Relaxed structures: Zn4Hg3Se3Te4

In Zn4Hg3Se3Te4, every Hg atom was replaced by Be, Mg or Pb. Each began in the structure of Zn4Hg3Se3Te4, and the atoms and the lattice relaxed within its symmetry.

Zn4Be3Se3Te4 (R3m), relaxed in PBEsol (VASP):
{"group": "R3m", "cell": {"a": 4.025, "c": 68.943}, "sites": [["Be", "3a", 0, 0, 0.4312], ["Be", "3a", 0, 0, 0.7177], ["Be", "3a", 0, 0, 0.8579], ["Se", "3a", 0, 0, 0.4633], ["Se", "3a", 0, 0, 0.6037], ["Se", "3a", 0, 0, 0.89], ["Te", "3a", 0, 0, 0.0397], ["Te", "3a", 0, 0, 0.1797], ["Te", "3a", 0, 0, 0.3199], ["Te", "3a", 0, 0, 0.7529], ["Zn", "3a", 0, 0, 0.0019], ["Zn", "3a", 0, 0, 0.1417], ["Zn", "3a", 0, 0, 0.282], ["Zn", "3a", 0, 0, 0.5683]]}

Zn4Mg3Se3Te4 (R3m), relaxed in PBEsol (VASP):
{"group": "R3m", "cell": {"a": 4.244, "c": 74.015}, "sites": [["Mg", "3a", 0, 0, 0.1383], ["Mg", "3a", 0, 0, 0.2866], ["Mg", "3a", 0, 0, 0.5668], ["Se", "3a", 0, 0, 0.1036], ["Se", "3a", 0, 0, 0.3945], ["Se", "3a", 0, 0, 0.5321], ["Te", "3a", 0, 0, 0.2493], ["Te", "3a", 0, 0, 0.6831], ["Te", "3a", 0, 0, 0.8206], ["Te", "3a", 0, 0, 0.9689], ["Zn", "3a", 0, 0, 0.0042], ["Zn", "3a", 0, 0, 0.4275], ["Zn", "3a", 0, 0, 0.7185], ["Zn", "3a", 0, 0, 0.8559]]}

Zn4Pb3Se3Te4 (R3m), unstable to distortion according to a learned potential, relaxed in PBEsol (VASP):
{"group": "R3m", "cell": {"a": 4.168, "c": 86.157}, "sites": [["Pb", "3a", 0, 0, 0.1342], ["Pb", "3a", 0, 0, 0.2917], ["Pb", "3a", 0, 0, 0.565], ["Se", "3a", 0, 0, 0.0962], ["Se", "3a", 0, 0, 0.3925], ["Se", "3a", 0, 0, 0.5269], ["Te", "3a", 0, 0, 0.2524], ["Te", "3a", 0, 0, 0.6871], ["Te", "3a", 0, 0, 0.8214], ["Te", "3a", 0, 0, 0.979], ["Zn", "3a", 0, 0, 0.0102], ["Zn", "3a", 0, 0, 0.4219], ["Zn", "3a", 0, 0, 0.7186], ["Zn", "3a", 0, 0, 0.853]]}

Zn4Pb3Se3Te4 (R3m), held on the lattice of Zn4Hg3Se3Te4, relaxed in r2SCAN (VASP):
{"group": "R3m", "cell": {"a": 4.317, "c": 75.117}, "sites": [["Pb", "3a", 0, 0, 0.4369], ["Pb", "3a", 0, 0, 0.709], ["Pb", "3a", 0, 0, 0.8662], ["Se", "3a", 0, 0, 0.4759], ["Se", "3a", 0, 0, 0.6078], ["Se", "3a", 0, 0, 0.9055], ["Te", "3a", 0, 0, 0.0215], ["Te", "3a", 0, 0, 0.1785], ["Te", "3a", 0, 0, 0.3133], ["Te", "3a", 0, 0, 0.749], ["Zn", "3a", 0, 0, 0.144], ["Zn", "3a", 0, 0, 0.279], ["Zn", "3a", 0, 0, 0.5759], ["Zn", "3a", 0, 0, 0.9874]]}

Zn4Pb3Se3Te4 (R3m), held on the lattice of Zn4Hg3Se3Te4, relaxed in PBEsol (VASP):
{"group": "R3m", "cell": {"a": 4.289, "c": 74.512}, "sites": [["Pb", "3a", 0, 0, 0.438], ["Pb", "3a", 0, 0, 0.7097], ["Pb", "3a", 0, 0, 0.8659], ["Se", "3a", 0, 0, 0.4773], ["Se", "3a", 0, 0, 0.6074], ["Se", "3a", 0, 0, 0.9054], ["Te", "3a", 0, 0, 0.0217], ["Te", "3a", 0, 0, 0.1779], ["Te", "3a", 0, 0, 0.3131], ["Te", "3a", 0, 0, 0.7497], ["Zn", "3a", 0, 0, 0.1427], ["Zn", "3a", 0, 0, 0.2785], ["Zn", "3a", 0, 0, 0.5751], ["Zn", "3a", 0, 0, 0.9875]]}
